Relaxed structures: Al3B4N6P

Biaxial strain was applied to Al3B4N6P in the (100) plane. Positive strain is tensile. Indices refer to the conventional cell of the ordered crystal (Imm2). The atoms and the rest of the lattice relaxed, so that the only stress is the imposed one.

Al3B4N6P (Imm2), +1% biaxial strain in the (100) plane, relaxed in PBE (VASP):
{"group": "Imm2", "cell": {"a": 2.752, "b": 2.901, "c": 30.636}, "sites": [["Al", "2a", 0, 0, 0.0129], ["Al", "2a", 0, 0, 0.5912], ["Al", "2a", 0, 0, 0.8416], ["B", "2a", 0, 0, 0.1586], ["B", "2a", 0, 0, 0.2732], ["B", "2a", 0, 0, 0.4089], ["B", "2a", 0, 0, 0.716], ["N", "2b", 0, 0.5, 0.0516], ["N", "2b", 0, 0.5, 0.1878], ["N", "2b", 0, 0.5, 0.3017], ["N", "2b", 0, 0.5, 0.6304], ["N", "2b", 0, 0.5, 0.7448], ["N", "2b", 0, 0.5, 0.8807], ["P", "2b", 0, 0.5, 0.4505]]}

Al3B4N6P (Imm2), +2% biaxial strain in the (100) plane, relaxed in PBE (VASP):
{"group": "Imm2", "cell": {"a": 2.74, "b": 2.93, "c": 30.94}, "sites": [["Al", "2a", 0, 0, 0.0134], ["Al", "2a", 0, 0, 0.5914], ["Al", "2a", 0, 0, 0.8416], ["B", "2a", 0, 0, 0.1586], ["B", "2a", 0, 0, 0.2731], ["B", "2a", 0, 0, 0.4087], ["B", "2a", 0, 0, 0.7159], ["N", "2b", 0, 0.5, 0.0517], ["N", "2b", 0, 0.5, 0.1879], ["N", "2b", 0, 0.5, 0.3017], ["N", "2b", 0, 0.5, 0.6305], ["N", "2b", 0, 0.5, 0.7448], ["N", "2b", 0, 0.5, 0.8806], ["P", "2b", 0, 0.5, 0.4502]]}

Al3B4N6P (Imm2), +3% biaxial strain in the (100) plane, relaxed in PBE (VASP):
{"group": "Imm2", "cell": {"a": 2.731, "b": 2.959, "c": 31.243}, "sites": [["Al", "2a", 0, 0, 0.0138], ["Al", "2a", 0, 0, 0.5915], ["Al", "2a", 0, 0, 0.8416], ["B", "2a", 0, 0, 0.1585], ["B", "2a", 0, 0, 0.273], ["B", "2a", 0, 0, 0.4085], ["B", "2a", 0, 0, 0.7159], ["N", "2b", 0, 0.5, 0.0518], ["N", "2b", 0, 0.5, 0.1879], ["N", "2b", 0, 0.5, 0.3017], ["N", "2b", 0, 0.5, 0.6305], ["N", "2b", 0, 0.5, 0.7449], ["N", "2b", 0, 0.5, 0.8805], ["P", "2b", 0, 0.5, 0.4499]]}

Al3B4N6P (Imm2), +3% biaxial strain in the (100) plane, other dimensions held, relaxed in PBE (VASP):
{"group": "Imm2", "cell": {"a": 2.764, "b": 2.959, "c": 31.243}, "sites": [["Al", "2a", 0, 0, 0.0137], ["Al", "2a", 0, 0, 0.5913], ["Al", "2a", 0, 0, 0.8415], ["B", "2a", 0, 0, 0.1585], ["B", "2a", 0, 0, 0.2731], ["B", "2a", 0, 0, 0.4086], ["B", "2a", 0, 0, 0.7159], ["N", "2b", 0, 0.5, 0.0518], ["N", "2b", 0, 0.5, 0.1879], ["N", "2b", 0, 0.5, 0.3018], ["N", "2b", 0, 0.5, 0.6305], ["N", "2b", 0, 0.5, 0.7449], ["N", "2b", 0, 0.5, 0.8805], ["P", "2b", 0, 0.5, 0.45]]}
